Relaxed structures: Ga3N2P

In Ga3N2P, every P atom was replaced by As or Sb. Each began in the structure of Ga3N2P, and the atoms and the lattice relaxed within its symmetry.

Ga3N2As (P3m1), relaxed in PBEsol (VASP):
{"group": "P3m1", "cell": {"a": 3.42, "c": 17.358}, "sites": [["As", "1a", 0, 0, 0.1097], ["As", "1a", 0, 0, 0.4652], ["Ga", "1a", 0, 0, 0.3229], ["Ga", "1a", 0, 0, 0.679], ["Ga", "1a", 0, 0, 0.9672], ["Ga", "1c", "2/3", "1/3", 0.1797], ["Ga", "1c", "2/3", "1/3", 0.5352], ["Ga", "1c", "2/3", "1/3", 0.8234], ["N", "1a", 0, 0, 0.7919], ["N", "1c", "2/3", "1/3", 0.2919], ["N", "1c", "2/3", "1/3", 0.6472], ["N", "1c", "2/3", "1/3", 0.9367]]}

Ga3N2Sb (P3m1), unstable to distortion according to a learned potential, relaxed in PBEsol (VASP):
{"group": "P3m1", "cell": {"a": 3.163, "c": 22.35}, "sites": [["Ga", "1a", 0, 0, 0.3232], ["Ga", "1a", 0, 0, 0.7043], ["Ga", "1a", 0, 0, 0.9381], ["Ga", "1c", "2/3", "1/3", 0.2048], ["Ga", "1c", "2/3", "1/3", 0.5862], ["Ga", "1c", "2/3", "1/3", 0.8206], ["N", "1a", 0, 0, 0.7914], ["N", "1c", "2/3", "1/3", 0.2942], ["N", "1c", "2/3", "1/3", 0.6754], ["N", "1c", "2/3", "1/3", 0.9077], ["Sb", "1a", 0, 0, 0.059], ["Sb", "1a", 0, 0, 0.4452]]}

Ga3N2As (P3m1), held on the lattice of Ga3N2P, relaxed in PBEsol (VASP):
{"group": "P3m1", "cell": {"a": 3.384, "c": 16.919}, "sites": [["As", "1a", 0, 0, 0.1091], ["As", "1a", 0, 0, 0.4645], ["Ga", "1a", 0, 0, 0.3227], ["Ga", "1a", 0, 0, 0.6784], ["Ga", "1a", 0, 0, 0.967], ["Ga", "1c", "2/3", "1/3", 0.1793], ["Ga", "1c", "2/3", "1/3", 0.5347], ["Ga", "1c", "2/3", "1/3", 0.823], ["N", "1a", 0, 0, 0.7928], ["N", "1c", "2/3", "1/3", 0.2928], ["N", "1c", "2/3", "1/3", 0.6481], ["N", "1c", "2/3", "1/3", 0.9376]]}
